Relaxed structures: Zr2Ta5C7

A uniaxial stress strained Zr2Ta5C7 along [001]. Positive strain is tensile. Indices refer to the conventional cell of the ordered crystal (C2/m). On the cubic axes of the simpler crystal in which Zr and Ta aren't told apart, [001] is of the type <411>. The atoms and the rest of the lattice relaxed, so that the only stress is the imposed one.

Zr2Ta5C7 (C2/m), -1.6% uniaxial strain along [001], relaxed in PBEsol:
{"group": "C2/m", "cell": {"a": 10.593, "b": 3.191, "c": 9.384, "beta": 96.02}, "sites": [["C", "2d", 0, 0.5, 0.5], ["C", "4i", 0.0774, 0, 0.7885], ["C", "4i", 0.1437, 0.5, 0.0665], ["C", "4i", 0.2187, 0, 0.3598], ["Ta", "2a", 0, 0, 0], ["Ta", "4i", 0.142, 0, 0.5711], ["Ta", "4i", 0.216, 0.5, 0.8572], ["Zr", "4i", 0.0712, 0.5, 0.2837]]}

Zr2Ta5C7 (C2/m), -0.8% uniaxial strain along [001], relaxed in PBEsol:
{"group": "C2/m", "cell": {"a": 10.571, "b": 3.186, "c": 9.46, "beta": 95.9}, "sites": [["C", "2d", 0, 0.5, 0.5], ["C", "4i", 0.0774, 0, 0.7886], ["C", "4i", 0.1436, 0.5, 0.0664], ["C", "4i", 0.2188, 0, 0.3598], ["Ta", "2a", 0, 0, 0], ["Ta", "4i", 0.142, 0, 0.571], ["Ta", "4i", 0.2159, 0.5, 0.8574], ["Zr", "4i", 0.0712, 0.5, 0.2837]]}

Zr2Ta5C7 (C2/m), +0.8% uniaxial strain along [001], relaxed in PBEsol:
{"group": "C2/m", "cell": {"a": 10.53, "b": 3.177, "c": 9.613, "beta": 95.71}, "sites": [["C", "2d", 0, 0.5, 0.5], ["C", "4i", 0.0775, 0, 0.7888], ["C", "4i", 0.1435, 0.5, 0.0663], ["C", "4i", 0.219, 0, 0.3599], ["Ta", "2a", 0, 0, 0], ["Ta", "4i", 0.1421, 0, 0.5706], ["Ta", "4i", 0.2158, 0.5, 0.8578], ["Zr", "4i", 0.0712, 0.5, 0.2838]]}

Zr2Ta5C7 (C2/m), +1.6% uniaxial strain along [001], relaxed in PBEsol:
{"group": "C2/m", "cell": {"a": 10.511, "b": 3.173, "c": 9.689, "beta": 95.63}, "sites": [["C", "2d", 0, 0.5, 0.5], ["C", "4i", 0.0775, 0, 0.7889], ["C", "4i", 0.1435, 0.5, 0.0662], ["C", "4i", 0.219, 0, 0.36], ["Ta", "2a", 0, 0, 0], ["Ta", "4i", 0.1421, 0, 0.5703], ["Ta", "4i", 0.2157, 0.5, 0.8581], ["Zr", "4i", 0.0712, 0.5, 0.2838]]}

Zr2Ta5C7 (C2/m), +1.6% uniaxial strain along [001], other dimensions held, relaxed in PBEsol:
{"group": "C2/m", "cell": {"a": 10.553, "b": 3.182, "c": 9.689, "beta": 95.9}, "sites": [["C", "2d", 0, 0.5, 0.5], ["C", "4i", 0.0775, 0, 0.7889], ["C", "4i", 0.1435, 0.5, 0.0662], ["C", "4i", 0.2191, 0, 0.3599], ["Ta", "2a", 0, 0, 0], ["Ta", "4i", 0.142, 0, 0.5705], ["Ta", "4i", 0.2158, 0.5, 0.8581], ["Zr", "4i", 0.0713, 0.5, 0.2838]]}
